Computed properties of MgCdSn2P2As2 (P1)

This crystal was derived from MgSnPAs (Cc) by replacing 50% of the Mg by Cd in an ordered pattern.

Method
We optimised the atoms and lattice with plane-wave HSE06 in our DFT code. For comparison we relaxed it with r2SCAN (our DFT code) and the machine-learned potential SevenNet-0.

Computing times, on virtual CPUs of a shared AMD EPYC server
Method | k-points | One run
HSE06 (our DFT code) | 5×5×5 | 2.6 min on 4 CPUs
r2SCAN (our DFT code) | 5×5×5 | 2.3 min on 1 CPU
mBJ (VASP) | 5×5×5 | not given
MGGAC (VASP) | 5×5×5 | not given
revPBE0 (VASP) | 3×3×3 | not given
SevenNet-0 | n/a | under 1 s on 1 CPU
One run is the wall time to compute the 8-atom cell from scratch, at fixed geometry with those k-points, plus any analysis of its bands, orbitals and charges, which differs between methods. Semilocal runs correct the energies, forces and stresses of revPBE0 (VASP) for a coarse k-mesh, and a single run's time leaves them out.

The formation energy's elemental references include orthorhombic P.

Structure
The crystal is triclinic (P1). Its primitive cell in POSCAR format:
MgCdSn2P2As2
1.0
4.2556 -4.2566 -0.0007
4.2555 4.2564 -0.0021
-4.2197 -0.001 5.8654
Cd Mg P As Sn
1 1 2 2 2
Direct
0.8668 0.1348 0.9997
0.1342 0.8662 0.4999
0.7506 0.5136 0.253
0.5056 0.7483 0.7481
0.0106 0.2578 0.746
0.2609 0.0076 0.2529
0.633 0.3903 0.5001
0.3901 0.6333 0.0002

Stability
At 0 K, HSE06 finds no imaginary vibration at the zone centre.

Properties
Band gap (eV): HSE06 gives 1.21, r2SCAN gives 0.89
Formation energy (eV/atom): HSE06 gives −0.289, r2SCAN gives −0.303, SevenNet-0 gives −0.234
Volume per atom (Å³): HSE06 gives 26.55, r2SCAN gives 26.58, SevenNet-0 gives 27.21
Bulk modulus (GPa): SevenNet-0 gives 50
Harmonic-mean electron mass (m_e): r2SCAN gives 0.081
Harmonic-mean hole mass (m_e): r2SCAN gives 0.19

In HSE06 the gap is direct. revPBE0 typically makes a semiconductor's gap 0.6 eV too wide. The hybrid revPBE0 in the program VASP disagrees on the band gap, giving 1.84 eV. MGGAC in the program VASP disagrees on the band gap, giving 1.69 eV.